Relaxed structures: TiPtAu7

In TiPtAu7, every Ti atom was replaced by Sc, Zr or Hf. Each began in the structure of TiPtAu7, and the atoms and the lattice relaxed within its symmetry.

TiPtAu7 (Imm2), relaxed in r2SCAN (our DFT code):
{"group": "Imm2", "cell": {"a": 3.849, "b": 9.063, "c": 8.869}, "sites": [["Au", "2a", 0, 0, 0.33], ["Au", "4d", 0, 0.3252, 0.3367], ["Au", "4d", 0, 0.34, 0.0084], ["Au", "4d", 0, 0.3434, 0.6527], ["Pt", "2a", 0, 0, 0.6948], ["Ti", "2a", 0, 0, 0.9795]]}

TiPtAu7 (Imm2), relaxed in SG4 (VASP) (doubtful: it relaxed to a cell whose proportions differ from the given one's by over 8%):
{"group": "Imm2", "cell": {"a": 4.025, "b": 8.546, "c": 8.659}, "sites": [["Au", "2a", 0, 0, 0.3305], ["Au", "4d", 0, 0.3334, 0.3366], ["Au", "4d", 0, 0.3338, 0.0038], ["Au", "4d", 0, 0.3381, 0.6587], ["Pt", "2a", 0, 0, 0.6841], ["Ti", "2a", 0, 0, 0.9872]]}

TiPtAu7 (Imm2), relaxed in r2SCAN+SOC (our DFT code):
{"group": "Imm2", "cell": {"a": 3.871, "b": 8.933, "c": 8.854}, "sites": [["Au", "2a", 0, 0, 0.3297], ["Au", "4d", 0, 0.3273, 0.3372], ["Au", "4d", 0, 0.3386, 0.0073], ["Au", "4d", 0, 0.3421, 0.6537], ["Pt", "2a", 0, 0, 0.6921], ["Ti", "2a", 0, 0, 0.9818]]}

ScPtAu7 (Imm2), relaxed in PBEsol (our DFT code):
{"group": "Imm2", "cell": {"a": 4.151, "b": 8.55, "c": 8.585}, "sites": [["Au", "2a", 0, 0, 0.3327], ["Au", "4d", 0, 0.334, 0.0022], ["Au", "4d", 0, 0.3346, 0.3341], ["Au", "4d", 0, 0.3351, 0.6633], ["Pt", "2a", 0, 0, 0.676], ["Sc", "2a", 0, 0, 0.992]]}

ScPtAu7 (Imm2), relaxed in HSE06 (our DFT code):
{"group": "Imm2", "cell": {"a": 4.25, "b": 8.627, "c": 8.565}, "sites": [["Au", "2a", 0, 0, 0.3335], ["Au", "4d", 0, 0.3339, 0.3335], ["Au", "4d", 0, 0.3343, 0.0022], ["Au", "4d", 0, 0.3355, 0.6635], ["Pt", "2a", 0, 0, 0.679], ["Sc", "2a", 0, 0, 0.9892]]}

ZrPtAu7 (Imm2), relaxed in PBEsol (our DFT code) (doubtful: two programs disagree under PBEsol):
{"group": "Imm2", "cell": {"a": 4.173, "b": 8.563, "c": 8.656}, "sites": [["Au", "2a", 0, 0, 0.3336], ["Au", "4d", 0, 0.3319, 0.3333], ["Au", "4d", 0, 0.3351, 0.0027], ["Au", "4d", 0, 0.3354, 0.6616], ["Pt", "2a", 0, 0, 0.6802], ["Zr", "2a", 0, 0, 0.9911]]}

ZrPtAu7 (Imm2), relaxed in HSE06 (our DFT code):
{"group": "Imm2", "cell": {"a": 4.335, "b": 8.611, "c": 8.518}, "sites": [["Au", "2a", 0, 0, 0.3347], ["Au", "4d", 0, 0.3319, 0.3323], ["Au", "4d", 0, 0.3346, 0.0014], ["Au", "4d", 0, 0.3355, 0.6628], ["Pt", "2a", 0, 0, 0.6836], ["Zr", "2a", 0, 0, 0.9885]]}

HfPtAu7 (Imm2), relaxed in PBEsol (our DFT code):
{"group": "Imm2", "cell": {"a": 4.154, "b": 8.543, "c": 8.675}, "sites": [["Au", "2a", 0, 0, 0.3323], ["Au", "4d", 0, 0.3324, 0.3341], ["Au", "4d", 0, 0.3344, 0.0029], ["Au", "4d", 0, 0.3358, 0.661], ["Hf", "2a", 0, 0, 0.9908], ["Pt", "2a", 0, 0, 0.6809]]}

HfPtAu7 (Imm2), relaxed in SG4 (VASP):
{"group": "Imm2", "cell": {"a": 4.15, "b": 8.532, "c": 8.644}, "sites": [["Au", "2a", 0, 0, 0.3324], ["Au", "4d", 0, 0.3327, 0.3341], ["Au", "4d", 0, 0.3342, 0.0027], ["Au", "4d", 0, 0.3357, 0.6614], ["Hf", "2a", 0, 0, 0.991], ["Pt", "2a", 0, 0, 0.6802]]}

HfPtAu7 (Imm2), relaxed in r2SCAN+SOC (our DFT code):
{"group": "Imm2", "cell": {"a": 4.158, "b": 8.592, "c": 8.786}, "sites": [["Au", "2a", 0, 0, 0.3314], ["Au", "4d", 0, 0.3316, 0.3344], ["Au", "4d", 0, 0.3347, 0.0037], ["Au", "4d", 0, 0.3363, 0.6594], ["Hf", "2a", 0, 0, 0.9901], ["Pt", "2a", 0, 0, 0.6835]]}

HfPtAu7 (Imm2), relaxed in HSE06 (our DFT code):
{"group": "Imm2", "cell": {"a": 4.297, "b": 8.608, "c": 8.563}, "sites": [["Au", "2a", 0, 0, 0.3332], ["Au", "4d", 0, 0.3323, 0.3331], ["Au", "4d", 0, 0.3339, 0.0019], ["Au", "4d", 0, 0.3359, 0.6622], ["Hf", "2a", 0, 0, 0.9887], ["Pt", "2a", 0, 0, 0.6838]]}
